Computed properties of W2MoTe6 (C2/m)

This crystal was built from Ta2MoTe6 (C2/m) by replacing Ta by W.

Structure relaxed by r2SCAN+rVV10 in the program VASP. Relaxed separately: rev-vdW-DF2 (VASP) and vdW-DF2 (VASP).

Computing times, on virtual CPUs of a shared Intel Xeon server
Method | k-points | One run
r2SCAN+rVV10 (VASP) | 8×4×8 | 3.4 min on 12 CPUs
rev-vdW-DF2 (VASP) | 8×4×8 | 3 min on 4 CPUs
vdW-DF2 (VASP) | 8×4×8 | 3 min on 4 CPUs
SCAN (VASP) | 8×4×8 | 5.2 min on 4 CPUs
One run is the wall time to compute the 9-atom cell from scratch, at fixed geometry with those k-points, plus any analysis of its bands, orbitals and charges, which differs between methods.

A machine-learned potential finds that this structure, once disturbed, distorts and gains at least 29 meV per atom. vdW-DF2 is the second nonlocal van der Waals functional, made for molecules. The density of states is a broadened average over interpolated bands, and can be 20% or more from the value at the Fermi level itself.

The crystal is monoclinic (C2/m). Its primitive cell in POSCAR format:
W2MoTe6
1.0
0 3.5175 0
-3.3802 0 7.577
8.8493 -1.7587 -0.0881
Mo Te W
1 6 2
Direct
0 0 0
0.1662 0.0582 0.3324
0.8338 0.9418 0.6676
0.1794 0.5634 0.3588
0.8206 0.4366 0.6412
0.4937 0.2576 0.9874
0.5063 0.7424 0.0126
0.3556 0.7207 0.7113
0.6444 0.2793 0.2887

Property | r2SCAN+rVV10 | rev-vdW-DF2 | vdW-DF2
Formation energy (eV/atom) | −0.063 | −0.039 | 0.067
Volume per atom (Å³) | 26.09 | 25.68 | 29.94
Density of states at E_F (states/eV per atom) | 0.39 | 0.48 | 0.56

It has no band gap in r2SCAN+rVV10, and the states at the Fermi level are mainly W d, Mo d and Te p.